Orthorhombic Rb2Mg3SiAs4 from first principles

The starting structure is a calculated one, made by putting other elements into a structure from the Materials Project or the Crystallography Open Database and relaxing it with the learned potential PET-OMat.

We optimised the atoms and lattice with plane-wave r2SCAN in our DFT code, keeping the symmetry. We then ran the hybrid HSE06 (our DFT code) on the result. For comparison we relaxed it with PBEsol (our DFT code) and the machine-learned potential PET-OMat-S.

Computing times, on virtual CPUs of a shared Intel Xeon server
Method | k-points | One run
r2SCAN (our DFT code) | 5×5×4 | 3.7 min on 2 CPUs
PBEsol (our DFT code) | 5×5×4 | 2.5 min on 1 CPU
r2SCAN+rVV10 (VASP) | 5×5×4 | not given
HSE06 (our DFT code) | 3×3×2 | 1.9 min on 1 CPU
DD-r2SCANH (our DFT code) | 3×3×2 | 3.9 min on 1 CPU
PET-OMat-S | n/a | under 1 s on 1 CPU
One run is the wall time to compute the 10-atom cell from scratch, at fixed geometry with those k-points, plus any analysis of its bands, orbitals and charges, which differs between methods. One run of DD-r2SCANH (our DFT code) leaves out the run for its permittivity.

The crystal is orthorhombic, C222 (No. 21), with a = 6.092 Å, b = 14.644 Å, c = 6.088 Å. Its sites are Mg 2a (0, 0, 0), 2b (0, 1/2, 0), 2c (0, 1/2, 1/2); Si 2d (0, 0, 1/2); As 8l (0.226, 0.0998, 0.727); Rb 4k (1/4, 1/4, 0.254).

Property | Method and value
Band gap (eV) | r2SCAN gives 1.38, HSE06 gives 1.69, PBEsol gives 0.98
Formation energy (eV/atom) | r2SCAN gives −0.703, PBEsol gives −0.542, PET-OMat-S gives −0.544
Volume per atom (Å³) | r2SCAN gives 27.16, PBEsol gives 26.41, PET-OMat-S gives 27.91
Mean static permittivity | r2SCAN gives 11.9
Bulk modulus (GPa) | PBEsol gives 25, PET-OMat-S gives 22
Harmonic-mean electron mass (m_e) | PBEsol gives 0.203
Harmonic-mean hole mass (m_e) | r2SCAN gives 1.00, PBEsol gives 0.77
Long-wavelength refractive index | r2SCAN gives 2.50
Shear modulus (GPa) | PBEsol gives 16, PET-OMat-S gives 14
Debye temperature from elasticity (K) | PBEsol gives 232, PET-OMat-S gives 222

In r2SCAN the gap is indirect; the valence edge is mainly As p. r2SCAN+D4+SOC in our DFT code has no result, as its dispersion term jumps near this geometry.

At 0 K, r2SCAN finds no imaginary vibration at the zone centre.